Relaxed structures: Mg3Zn5O8

The Mg and Zn atoms of Mg3Zn5O8 were arranged in different patterns on the sites that they share. All patterns used one cell of 16 atoms with 8 of these sites, and the atoms and the lattice relaxed.

Mg3Zn5O8 (Pm), Pm order with 46% unlike pairs, relaxed in LDA (VASP):
{"group": "Pm", "cell": {"a": 7.555, "b": 3.224, "c": 7.555, "beta": 94.97}, "sites": [["Mg", "1a", 0.3345, 0, 0.6696], ["Mg", "1a", 0.8369, 0, 0.1666], ["Mg", "1b", 0.5878, 0.5, 0.4204], ["O", "1a", 0.1437, 0, 0.476], ["O", "1a", 0.2245, 0, 0.8932], ["O", "1a", 0.6424, 0, 0.9762], ["O", "1a", 0.7255, 0, 0.3897], ["O", "1b", 0.3954, 0.5, 0.2282], ["O", "1b", 0.4733, 0.5, 0.6413], ["O", "1b", 0.8908, 0.5, 0.7242], ["O", "1b", 0.9754, 0.5, 0.1422], ["Zn", "1a", 0.4161, 0, 0.0856], ["Zn", "1a", 0.9168, 0, 0.5815], ["Zn", "1b", 0.0831, 0.5, 0.9181], ["Zn", "1b", 0.1681, 0.5, 0.3327], ["Zn", "1b", 0.6643, 0.5, 0.8331]]}

Mg3Zn5O8 (Pm), Pm order with 54% unlike pairs, relaxed in LDA (VASP):
{"group": "Pm", "cell": {"a": 7.548, "b": 3.227, "c": 7.549, "beta": 94.53}, "sites": [["Mg", "1a", 0.0875, 0, 0.415], ["Mg", "1a", 0.1651, 0, 0.8358], ["Mg", "1a", 0.6663, 0, 0.3333], ["O", "1a", 0.3899, 0, 0.7236], ["O", "1a", 0.4762, 0, 0.1408], ["O", "1a", 0.8934, 0, 0.2271], ["O", "1a", 0.9774, 0, 0.6409], ["O", "1b", 0.1417, 0.5, 0.9745], ["O", "1b", 0.2266, 0.5, 0.3914], ["O", "1b", 0.6435, 0.5, 0.4732], ["O", "1b", 0.7258, 0.5, 0.8917], ["Zn", "1a", 0.5832, 0, 0.9132], ["Zn", "1b", 0.3334, 0.5, 0.1648], ["Zn", "1b", 0.419, 0.5, 0.5822], ["Zn", "1b", 0.8343, 0.5, 0.665], ["Zn", "1b", 0.9168, 0.5, 0.0848]]}

Mg3Zn5O8 (Pm), Pm order with 42% unlike pairs, relaxed in LDA (VASP):
{"group": "Pm", "cell": {"a": 7.533, "b": 3.224, "c": 7.574, "beta": 94.69}, "sites": [["Mg", "1a", 0.8358, 0, 0.1699], ["Mg", "1b", 0.5833, 0.5, 0.4201], ["Mg", "1b", 0.6635, 0.5, 0.8383], ["O", "1a", 0.1404, 0, 0.4731], ["O", "1a", 0.2247, 0, 0.8925], ["O", "1a", 0.6446, 0, 0.9787], ["O", "1a", 0.7229, 0, 0.3919], ["O", "1b", 0.3938, 0.5, 0.2268], ["O", "1b", 0.4748, 0.5, 0.6448], ["O", "1b", 0.8883, 0.5, 0.7247], ["O", "1b", 0.9736, 0.5, 0.1403], ["Zn", "1a", 0.3315, 0, 0.6661], ["Zn", "1a", 0.4171, 0, 0.0843], ["Zn", "1a", 0.9146, 0, 0.583], ["Zn", "1b", 0.0822, 0.5, 0.9151], ["Zn", "1b", 0.1661, 0.5, 0.3303]]}
